Computed properties of SrAgSeCl (P4/nmm)

This crystal was derived from SrAgSeF (P4/nmm; itself made from SrAgSF by substitution) by replacing F by Cl.

Method
GPAW relaxed the cell in PBE, with GPAW's PBE PAW data sets, plane waves to 600 eV, Gaussian smearing of 0.02 eV. That geometry also served for the hybrid HSE06@PBE (GPAW). A copy was also relaxed with the machine-learned potential PET-MAD-S 1.6 and PBEsol+D3(BJ) (VASP).

Computing times, on virtual CPUs of a shared server
Method | k-points | One run
PBE (GPAW) | 6×6×3 | 3.1 min on 2 CPUs
PBEsol+D3(BJ) (VASP) | 6×6×3 | not given
HSE06@PBE (GPAW) | 4×4×2 | 2.2 min on 4 CPUs
PET-MAD-S 1.6 | n/a | under 1 s on 1 CPU
One run is the wall time to compute the 8-atom cell from scratch, at fixed geometry with those k-points, plus any analysis of its bands, orbitals and charges, which differs between methods.

Properties
Property | Method and value
Band gap (eV) | PBE gives 1.07, HSE06@PBE gives 1.97, PBEsol+D3(BJ) gives 1.27
Formation energy (eV/atom) | PBE gives −1.419, PET-MAD-S 1.6 gives −1.655
Volume per atom (Å³) | PBE gives 24.88, PET-MAD-S 1.6 gives 24.49, PBEsol+D3(BJ) gives 22.03
Bulk modulus (GPa) | PBE gives 38, PET-MAD-S 1.6 gives 42
Harmonic-mean electron mass (m_e) | PBE gives 0.225
Harmonic-mean hole mass (m_e) | PBE gives 0.66
Shear modulus (GPa) | PBE gives 16, PET-MAD-S 1.6 gives 19
Debye temperature from elasticity (K) | PBE gives 198, PET-MAD-S 1.6 gives 218

In PBE the gap is direct; the valence edge is mainly Se p and Ag d; the conduction edge is mainly Se p, Ag s and Se s.

Stability
At 0 K, PBE finds no imaginary vibration at the zone centre.

Structure
The crystal is tetragonal (P4/nmm). Its primitive cell in POSCAR format:
SrAgSeCl
1.0
4.5561 0 0
0 4.5561 0
0 0 9.59
Cl Se Sr Ag
2 2 2 2
Direct
0.5 0.5 0
0 0 0
0 0.5 0.3287
0.5 0 0.6713
0 0.5 0.8073
0.5 0 0.1927
0.5 0.5 0.5
0 0 0.5